Relaxed structures: ScInN2

In ScInN2, every Sc atom was replaced by Al or Ga. Each began in the structure of ScInN2, and the atoms and the lattice relaxed within its symmetry.

ScInN2 (R-3m), relaxed in revPBE (GPAW):
{"group": "R-3m", "cell": {"a": 3.294, "c": 15.813}, "sites": [["In", "3a", 0, 0, 0], ["N", "6c", 0, 0, 0.2455], ["Sc", "3b", 0, 0, 0.5]]}

ScInN2 (R-3m), relaxed in vdW-DF2 (SIESTA):
{"group": "R-3m", "cell": {"a": 3.364, "c": 16.173}, "sites": [["In", "3a", 0, 0, 0], ["N", "6c", 0, 0, 0.244], ["Sc", "3b", 0, 0, 0.5]]}

AlInN2 (R-3m), relaxed in revPBE (GPAW):
{"group": "R-3m", "cell": {"a": 3.117, "c": 15.475}, "sites": [["Al", "3b", 0, 0, 0.5], ["In", "3a", 0, 0, 0], ["N", "6c", 0, 0, 0.2389]]}

AlInN2 (R-3m), relaxed in TPSS (VASP):
{"group": "R-3m", "cell": {"a": 3.091, "c": 15.4}, "sites": [["Al", "3b", 0, 0, 0.5], ["In", "3a", 0, 0, 0], ["N", "6c", 0, 0, 0.2382]]}

AlInN2 (R-3m), relaxed in vdW-DF2 (SIESTA):
{"group": "R-3m", "cell": {"a": 3.184, "c": 15.904}, "sites": [["Al", "3b", 0, 0, 0.5], ["In", "3a", 0, 0, 0], ["N", "6c", 0, 0, 0.2376]]}

GaInN2 (R-3m), relaxed in revPBE (GPAW):
{"group": "R-3m", "cell": {"a": 3.19, "c": 15.687}, "sites": [["Ga", "3b", 0, 0, 0.5], ["In", "3a", 0, 0, 0], ["N", "6c", 0, 0, 0.2427]]}

GaInN2 (R-3m), relaxed in vdW-DF2 (SIESTA):
{"group": "R-3m", "cell": {"a": 3.291, "c": 16.193}, "sites": [["Ga", "3b", 0, 0, 0.5], ["In", "3a", 0, 0, 0], ["N", "6c", 0, 0, 0.2422]]}

AlInN2 (R-3m), held on the lattice of ScInN2, relaxed in PBEsol (Quantum ESPRESSO):
{"group": "R-3m", "cell": {"a": 3.246, "c": 15.539}, "sites": [["Al", "3b", 0, 0, 0.5], ["In", "3a", 0, 0, 0], ["N", "6c", 0, 0, 0.2396]]}

AlInN2 (R-3m), held on the lattice of ScInN2, relaxed in revPBE (GPAW):
{"group": "R-3m", "cell": {"a": 3.294, "c": 15.813}, "sites": [["Al", "3b", 0, 0, 0.5], ["In", "3a", 0, 0, 0], ["N", "6c", 0, 0, 0.2392]]}

AlInN2 (R-3m), held on the lattice of ScInN2, relaxed in TPSS (VASP):
{"group": "R-3m", "cell": {"a": 3.276, "c": 15.731}, "sites": [["Al", "3b", 0, 0, 0.5], ["In", "3a", 0, 0, 0], ["N", "6c", 0, 0, 0.2387]]}

AlInN2 (R-3m), held on the lattice of ScInN2, relaxed in vdW-DF2 (SIESTA):
{"group": "R-3m", "cell": {"a": 3.364, "c": 16.173}, "sites": [["Al", "3b", 0, 0, 0.5], ["In", "3a", 0, 0, 0], ["N", "6c", 0, 0, 0.2375]]}
